Relaxed structures: In3GaSe4

A uniaxial stress strained a sheet of In3GaSe4 in its plane, at right angles to a shortest lattice vector. Positive strain is tensile. The atoms and the rest of the lattice relaxed, so that the only stress is the imposed one.

A sheet of In3GaSe4, relaxed in PBE (GPAW):
8
Lattice="0 4.0015 0 -6.9439 0 0 0 0 18.3402" pbc="T T F"
Se -3.57 2.001 6.484
Se -6.849 0 6.613
Ga -5.748 2.001 7.733
In -2.343 0 7.769
In -5.758 2.001 10.399
In -2.326 0 10.564
Se -6.898 0 11.74
Se -3.508 2.001 11.842

A sheet of In3GaSe4, +1.2% uniaxial strain in its plane, at right angles to a shortest lattice vector, relaxed in PBE (GPAW):
8
Lattice="0 3.9894 0 -7.0274 0 0 0 0 18.3402" pbc="T T F"
Se -3.621 1.995 6.494
Se -6.934 0 6.621
Ga -5.815 1.995 7.736
In -2.365 0 7.766
In -5.823 1.995 10.402
In -2.345 0 10.562
Se -6.989 0 11.735
Se -3.554 1.995 11.83

A sheet of In3GaSe4, +2.4% uniaxial strain in its plane, at right angles to a shortest lattice vector, relaxed in PBE (GPAW):
8
Lattice="0 3.9784 0 -7.1108 0 0 0 0 18.3402" pbc="T T F"
Se -3.672 1.989 6.504
Se -7.018 0 6.629
Ga -5.881 1.989 7.738
In -2.387 0 7.763
In -5.888 1.989 10.405
In -2.365 0 10.561
Se -7.079 0 11.728
Se -3.6 1.989 11.817

A sheet of In3GaSe4, +4.8% uniaxial strain in its plane, at right angles to a shortest lattice vector, relaxed in PBE (GPAW):
8
Lattice="0 3.9598 0 -7.2774 0 0 0 0 18.3402" pbc="T T F"
Se -3.771 1.98 6.525
Se -7.185 0 6.648
Ga -6.016 1.98 7.742
In -2.435 0 7.757
In -6.019 1.98 10.41
In -2.404 0 10.558
Se -7.258 0 11.713
Se -3.69 1.98 11.791

A sheet of In3GaSe4, +4.8% uniaxial strain in its plane, at right angles to a shortest lattice vector, other dimensions held, relaxed in PBE (GPAW):
8
Lattice="0 4.0015 0 -7.2774 0 0 0 0 18.3402" pbc="T T F"
Se -3.768 2.001 6.535
Se -7.182 0 6.658
Ga -6.019 2.001 7.744
In -2.438 0 7.754
In -6.024 2.001 10.413
In -2.409 0 10.557
Se -7.254 0 11.703
Se -3.684 2.001 11.781
